Pt4CuAl3 (Fmmm)

The starting structure is a calculated one from the Alexandria database (agm006066551).

We optimised the atoms and lattice with plane-wave r2SCAN in our DFT code, keeping the symmetry. For comparison we relaxed it with PBEsol (our DFT code) and the machine-learned potential PET-OMAD-S.

Computing times, on virtual CPUs of a shared Intel Xeon server
Method | k-points | One run
r2SCAN (our DFT code) | 10×10×5 | 3.3 min on 1 CPU
r2SCAN (VASP) | 10×10×5 | not given
PBEsol (our DFT code) | 10×10×5 | 2 min on 1 CPU
r2SCAN+SOC (our DFT code) | 10×10×5 | 2.9 min on 2 CPUs
HSE06 (our DFT code) | 10×10×5 | 93 s on 8 CPUs
PET-OMAD-S | n/a | under 1 s on 1 CPU
One run is the wall time to compute the 8-atom cell from scratch, at fixed geometry with those k-points, plus any analysis of its bands, orbitals and charges, which differs between methods.

To within 0.02 Å, the relaxed crystal has the higher symmetry I4/mmm. In a test of crystals so near a higher symmetry, about one in twenty had stopped over 1 meV per atom short of its minimum. The density of states is a broadened average over interpolated bands, and can be 20% or more from the value at the Fermi level itself.

Formation energy (eV/atom): r2SCAN gives −0.905, PBEsol gives −0.859, PET-OMAD-S gives −0.849
Volume per atom (Å³): r2SCAN gives 14.04, PBEsol gives 13.92, PET-OMAD-S gives 13.92
Bulk modulus (GPa): PBEsol gives 212, PET-OMAD-S gives 193
Density of states at E_F (states/eV per atom): r2SCAN gives 0.20, PBEsol gives 0.20
Shear modulus (GPa): PBEsol gives 89, PET-OMAD-S gives 72
Debye temperature from elasticity (K): PBEsol gives 352, PET-OMAD-S gives 318
Highest phonon at Γ (cm⁻¹): PBEsol gives 369, PET-OMAD-S gives 347

It has no band gap in r2SCAN. It has none in HSE06 either.

At 0 K, PBEsol finds no imaginary vibration at the zone centre.

data_Pt4CuAl3
_symmetry_space_group_name_H-M 'Fmmm'
_symmetry_Int_Tables_number 69
_cell_length_a 5.637
_cell_length_b 5.641
_cell_length_c 14.133
_cell_angle_alpha 90
_cell_angle_beta 90
_cell_angle_gamma 90
loop_
_atom_site_label
_atom_site_fract_x
_atom_site_fract_y
_atom_site_fract_z
Al1 0 0 0.5
Al2 0 0 0.2471
Cu1 0 0 0
Pt1 0.25 0.25 0.1284